Relaxed structures: VPtS4

One point defect at a time was put into VPtS4: S vacancy (next to 2 Pt and 1 V); Pt vacancy; S-on-Pt antisite. The perfect cell has 36 atoms. Its lattice was held, and the atoms relaxed.

A neutral S vacancy (next to 2 Pt and 1 V) in VPtS4 (C2/m), 36-atom cell, spin-polarized, relaxed in r2SCAN+D3(BJ):
35
Lattice="6.1737 -5.1211 -0.0487 -6.1737 -5.1211 0.0487 -0.3685 5.1211 -10.3583" pbc="T T T"
S -1.98 -3.47 -10.149
S -1.98 3.47 -10.149
S -1.927 0 -10.015
V 2.124 -1.874 -9.228
V -4.107 0 -9.212
V 2.124 1.874 -9.228
S -0.016 -5.121 -8.024
S -0.011 -1.727 -8.045
S -0.011 1.727 -8.045
S 2.646 0 -7.723
S 2.698 -3.427 -7.616
S -3.475 -1.695 -7.567
Pt 0.591 -3.415 -6.495
Pt 0.582 0 -6.548
Pt -5.582 -1.706 -6.447
S -1.501 -3.414 -5.357
S 4.672 -1.707 -5.406
S -1.528 0 -5.402
S 1.135 -1.676 -4.96
S 1.183 -5.121 -4.949
S -5.038 -3.446 -4.912
Pt 5.205 -3.492 -3.906
Pt -0.969 -1.629 -3.857
Pt -0.933 -5.121 -3.831
S -3.045 -5.121 -2.728
S 3.172 -3.469 -2.731
S -3.001 -1.652 -2.682
S -0.345 -6.89 -2.336
S -0.345 -3.352 -2.336
V 3.487 -5.121 -1.169
V -2.418 -6.737 -1.09
V -2.418 -3.505 -1.09
S 1.585 -8.564 -0.332
S 1.562 -5.121 -0.255
S 1.585 -1.678 -0.332

A neutral S vacancy (next to 2 Pt and 1 V) in VPtS4 (C2/m), 36-atom cell, spin-polarized, relaxed in rVV10:
35
Lattice="6.2097 -5.2028 -0.0807 -6.2097 -5.2028 0.0807 -0.3181 5.2028 -10.4904" pbc="T T T"
S -1.946 -3.529 -10.279
S -1.946 3.529 -10.279
S -1.879 0 -10.14
V 2.208 -1.934 -9.33
V -4.086 0 -9.32
V 2.208 1.934 -9.33
S 0.03 -5.203 -8.151
S 0.032 -1.751 -8.17
S 0.032 1.751 -8.17
S 2.732 0 -7.849
S 2.798 -3.488 -7.728
S -3.411 -1.715 -7.647
Pt 0.638 -3.467 -6.582
Pt 0.63 0 -6.639
Pt -5.572 -1.736 -6.501
S 4.706 -1.722 -5.523
S -1.523 0 -5.474
S -1.503 -3.481 -5.443
S 1.231 -5.203 -5.005
S 1.188 -1.701 -5.015
S -5.022 -3.502 -4.934
Pt 5.246 -3.56 -3.976
Pt -0.927 -5.203 -3.867
Pt -0.964 -1.643 -3.895
S 3.169 -3.522 -2.79
S -3.077 -5.203 -2.734
S -3.041 -1.681 -2.71
S -0.344 -7.008 -2.341
S -0.344 -3.397 -2.341
V 3.484 -5.203 -1.239
V -2.434 -6.843 -1.083
V -2.434 -3.562 -1.083
S 1.586 -8.697 -0.334
S 1.568 -5.203 -0.264
S 1.586 -1.709 -0.334

A neutral Pt vacancy in VPtS4 (C2/m), 36-atom cell, spin-polarized, relaxed in r2SCAN+D3(BJ):
35
Lattice="6.1737 -5.1211 -0.0487 -6.1737 -5.1211 0.0487 -0.3685 5.1211 -10.3583" pbc="T T T"
S -1.936 -3.484 -10.077
S -1.971 3.519 -10.142
S -1.913 -0.191 -9.962
V 2.055 -1.51 -9.358
V 2.069 1.684 -9.19
V -3.922 -0.258 -9.141
S -0.013 -1.8 -8.108
S 0.052 -5.2 -8.04
S -0.071 1.68 -8.013
S 2.776 -3.549 -7.665
S 2.55 -0.089 -7.565
S -3.507 -1.83 -7.482
Pt 0.697 -3.492 -6.6
Pt 0.338 -0.075 -6.515
Pt -5.629 -1.76 -6.414
S -1.81 0.176 -5.555
S 4.614 -1.598 -5.358
S -1.161 -3.029 -5.164
S 1.207 -5.149 -4.975
S -5.189 -3.523 -4.899
S 0.598 -1.865 -4.882
Pt 5.053 -3.434 -3.9
Pt -0.86 -4.991 -3.747
S 2.943 -3.347 -2.786
S -3.178 -1.598 -2.764
S -2.935 -5.011 -2.591
S -0.401 -6.844 -2.35
S -0.274 0.004 -2.345
S -0.358 -3.44 -2.063
V 3.955 -4.97 -1.514
V -2.486 -3.023 -1.345
V -2.431 -6.952 -1.03
S 1.626 -5.089 -0.32
S 1.596 -1.746 -0.268
S 1.781 -8.588 -0.152

A neutral Pt vacancy in VPtS4 (C2/m), 36-atom cell, spin-polarized, relaxed in rVV10:
35
Lattice="6.2097 -5.2028 -0.0807 -6.2097 -5.2028 0.0807 -0.3181 5.2028 -10.4904" pbc="T T T"
S -1.928 3.582 -10.262
S -1.886 -3.543 -10.189
S -1.875 -0.212 -10.072
V 2.121 -1.519 -9.498
V 2.136 1.697 -9.334
V -3.901 -0.294 -9.229
S 0.076 -5.285 -8.163
S 0.033 -1.821 -8.228
S -0.028 1.699 -8.134
S 2.837 -3.611 -7.797
S 2.649 -0.093 -7.689
S -3.466 -1.877 -7.561
Pt 0.731 -3.548 -6.696
Pt 0.394 -0.078 -6.597
Pt -5.63 -1.79 -6.47
S -1.792 0.16 -5.609
S 4.644 -1.629 -5.462
S -1.158 -3.064 -5.231
S 1.249 -5.23 -5.038
S -5.166 -3.574 -4.922
S 0.651 -1.898 -4.938
Pt 5.105 -3.492 -3.967
Pt -0.863 -5.064 -3.792
S 2.962 -3.398 -2.831
S -3.212 -1.599 -2.793
S -2.974 -5.08 -2.603
S -0.396 -6.943 -2.354
S -0.251 -0.003 -2.347
S -0.358 -3.474 -2.084
V 3.989 -5.048 -1.551
V -2.507 -3.051 -1.373
V -2.442 -7.064 -1.018
S 1.617 -5.164 -0.336
S 1.593 -1.785 -0.282
S 1.798 -8.719 -0.156

A neutral S-on-Pt antisite in VPtS4 (C2/m), 36-atom cell, spin-polarized, relaxed in r2SCAN+D3(BJ):
36
Lattice="6.1737 -5.1211 -0.0487 -6.1737 -5.1211 0.0487 -0.3685 5.1211 -10.3583" pbc="T T T"
S -1.95 -3.434 -10.068
S -1.95 0.02 -10.068
S -1.929 3.414 -10.003
V 2.059 -1.707 -9.283
V 2.134 1.586 -9.287
V -4.04 0.121 -9.238
S -0.006 -5.095 -8.026
S -0.036 -1.707 -8.043
S -0.006 1.681 -8.026
S -3.561 -1.707 -7.68
S 2.656 -3.409 -7.631
S 2.656 -0.005 -7.631
Pt 0.563 -3.397 -6.493
Pt -5.604 -1.707 -6.48
Pt 0.563 -0.018 -6.493
S -1.546 -3.379 -5.382
S 4.642 -1.707 -5.385
S -1.546 -0.035 -5.382
S 1.15 -5.118 -4.978
S -5.024 -3.417 -4.929
S 1.136 -1.707 -4.926
Pt 5.222 -3.451 -3.878
S -0.935 -1.707 -3.868
Pt -0.952 -5.084 -3.829
S -3.023 -5.116 -2.661
S 3.151 -3.419 -2.71
S -3.052 -1.707 -2.739
S -0.364 -6.828 -2.345
S -0.325 -3.359 -2.33
S -0.325 -0.055 -2.33
V 3.757 -5.253 -1.178
V -2.509 -6.828 -1.101
V -2.416 -3.282 -1.129
S 1.585 -8.515 -0.34
S 1.585 -5.141 -0.34
S 1.606 -1.707 -0.245

A neutral S-on-Pt antisite in VPtS4 (C2/m), 36-atom cell, spin-polarized, relaxed in rVV10:
36
Lattice="6.2097 -5.2028 -0.0807 -6.2097 -5.2028 0.0807 -0.3181 5.2028 -10.4904" pbc="T T T"
S -1.904 -3.479 -10.186
S -1.904 0.011 -10.186
S -1.874 3.469 -10.124
V 2.133 -1.734 -9.419
V 2.215 1.603 -9.413
V -3.994 0.132 -9.332
S 0.013 -1.734 -8.171
S 0.038 -5.181 -8.148
S 0.038 1.712 -8.148
S -3.514 -1.734 -7.76
S 2.747 -3.462 -7.745
S 2.747 -0.006 -7.745
Pt 0.612 -3.455 -6.587
Pt 0.612 -0.014 -6.587
Pt -5.594 -1.734 -6.537
S -1.547 -3.443 -5.472
S 4.671 -1.734 -5.5
S -1.547 -0.026 -5.472
S 1.199 -5.2 -5.034
S -5.011 -3.471 -4.953
S 1.186 -1.734 -4.991
Pt 5.258 -3.501 -3.956
Pt -0.952 -5.17 -3.876
S -0.932 -1.734 -3.928
S 3.15 -3.476 -2.759
S -3.06 -5.195 -2.678
S -3.115 -1.734 -2.723
S -0.357 -6.937 -2.358
S -0.322 -3.434 -2.324
S -0.322 -0.034 -2.324
V 3.783 -5.346 -1.211
V -2.542 -6.937 -1.126
V -2.427 -3.325 -1.13
S 1.589 -8.656 -0.337
S 1.589 -5.218 -0.337
S 1.615 -1.734 -0.251
